Computed properties of In5PAs4 (R-3m)

The starting structure is that of InAs (Fm-3m), with 1/5 of the As replaced by P in one ordered arrangement.

Structure relaxed by r2SCAN in the program VASP. Also run on that structure: the hybrid HSE06 (VASP). Relaxed separately: PBEsol (VASP).

Computing times, on virtual CPUs of a shared Intel Xeon server
Method | k-points | One run
r2SCAN (VASP) | 9×9×9 | 8.3 min on 8 CPUs
PBEsol (VASP) | 9×9×9 | 5.2 min on 2 CPUs
MS-PBEl (VASP) | 9×9×9 | 9.5 min on 6 CPUs
r2SCAN+D3(BJ) (VASP) | 9×9×9 | 12 min on 8 CPUs
HSE06 (VASP) | 8×8×8 | 2.9 h on 16 CPUs
One run is the wall time to compute the 10-atom cell from scratch, at fixed geometry with those k-points, plus any analysis of its bands, orbitals and charges, which differs between methods. HSE06 (VASP) takes its exact exchange from every second k-point along each axis.

A machine-learned potential finds that this structure, once disturbed, distorts and gains at least 46 meV per atom. The formation energy's elemental references include orthorhombic P. HSE06 tends to make a metal's bands too wide and its moments too large, so a GGA is often nearer to measurement. The density of states is a broadened average over interpolated bands, and can be 20% or more from the value at the Fermi level itself.

data_In5PAs4
_symmetry_space_group_name_H-M 'R-3m'
_symmetry_Int_Tables_number 166
_cell_length_a 3.978
_cell_length_b 3.978
_cell_length_c 49.319
_cell_angle_alpha 90
_cell_angle_beta 90
_cell_angle_gamma 120
loop_
_atom_site_label
_atom_site_fract_x
_atom_site_fract_y
_atom_site_fract_z
P1 0 0 0
As1 0 0 0.2004
As2 0 0 0.3991
In1 0 0 0.099
In2 0 0 0.3021
In3 0 0 0.5

Property | Method and value
Formation energy (eV/atom) | r2SCAN gives −0.142, PBEsol gives −0.055
Volume per atom (Å³) | r2SCAN gives 22.53, PBEsol gives 22.14
Density of states at E_F (states/eV per atom) | r2SCAN gives 0.46, HSE06 gives 0.38, PBEsol gives 0.51

It has no band gap in r2SCAN, and the states at the Fermi level are mainly As p. It has none in HSE06 either. With 12×12×12 k-points in place of 9×9×9, r2SCAN gives a density of states at E_F of 0.53 states/eV per atom. The tight-binding model GFN1-xTB disagrees on the volume per atom, giving 19.46 Å³.

A sample of this composition has been made, with a cell that fits F-43m (quoted by Kekelidze et al., 2022).

At 0 K, the machine-learned potential PET-OMAD-S finds no imaginary vibration in a supercell of 40 atoms.